Computed properties of Zr3PtN (Cmcm)

The starting structure is a calculated one from the Alexandria database (agm002224439).

How was it computed?
Our DFT code relaxed the cell in r2SCAN, with our DFT code's soft PAW datasets, plane waves to 500 eV, Gaussian smearing of 0.1 eV. That geometry also served for the hybrid HSE06 (our DFT code). A copy was also relaxed with PBEsol (our DFT code).

Computing times, on virtual CPUs of a shared Intel Xeon server
Method | k-points | One run
r2SCAN (our DFT code) | 10×10×4 | 70 s on 4 CPUs
r2SCAN (VASP) | 10×10×4 | not given
PBEsol (our DFT code) | 10×10×4 | 1.8 min on 1 CPU
HSE06 (our DFT code) | 10×10×4 | 1.9 min on 12 CPUs
HISS (our DFT code) | 10×10×4 | 1.8 min on 12 CPUs
One run is the wall time to compute the 10-atom cell from scratch, at fixed geometry with those k-points, plus any analysis of its bands, orbitals and charges, which differs between methods.

HSE06 tends to make a metal's bands too wide and its moments too large, so a GGA is often nearer to measurement. The density of states is a broadened average over interpolated bands, and can be 20% or more from the value at the Fermi level itself.

Where are the atoms?
data_Zr3PtN
_symmetry_space_group_name_H-M 'Cmcm'
_symmetry_Int_Tables_number 63
_cell_length_a 3.362
_cell_length_b 11.419
_cell_length_c 8.918
_cell_angle_alpha 90
_cell_angle_beta 90
_cell_angle_gamma 90
loop_
_atom_site_label
_atom_site_fract_x
_atom_site_fract_y
_atom_site_fract_z
N1 0 0 0
Zr1 0 0.0545 0.75
Zr2 0 0.6289 0.0549
Pt1 0 0.2499 0.25

What does the calculation predict?
Formation energy (eV/atom): r2SCAN gives −1.365, PBEsol gives −1.315
Volume per atom (Å³): r2SCAN gives 17.12, PBEsol gives 16.67
Bulk modulus (GPa): PBEsol gives 183
Density of states at E_F (states/eV per atom): r2SCAN gives 0.48, HSE06 gives 0.40, PBEsol gives 0.52
Shear modulus (GPa): PBEsol gives 85
Debye temperature from elasticity (K): PBEsol gives 387

It has no band gap in r2SCAN, and the states at the Fermi level are mainly Zr d. It has none in HSE06 or HISS either.

What is known of its stability?
At 0 K, PBEsol finds no imaginary vibration at the zone centre.